Relaxed structures: CaMn3V4O12

In CaMn3V4O12, every Ca atom was replaced by Mg, Sr or Pb. Each began in the structure of CaMn3V4O12, and the atoms and the lattice relaxed within its symmetry.

CaMn3V4O12 (Im-3), spin-polarized, relaxed in PBE (VASP):
{"group": "Im-3", "cell": {"a": 7.433}, "sites": [["Ca", "2a", 0, 0, 0], ["Mn", "6b", 0, 0, 0.5], ["O", "24g", 0, 0.1806, 0.3061], ["V", "8c", 0.25, 0.25, 0.25]]}

PbMn3V4O12 (Im-3), held on the lattice of CaMn3V4O12, spin-polarized, relaxed in PBE (VASP):
{"group": "Im-3", "cell": {"a": 7.431}, "sites": [["Mn", "6b", 0, 0, 0.5], ["O", "24g", 0, 0.1836, 0.311], ["Pb", "2a", 0, 0, 0], ["V", "8c", 0.25, 0.25, 0.25]]}
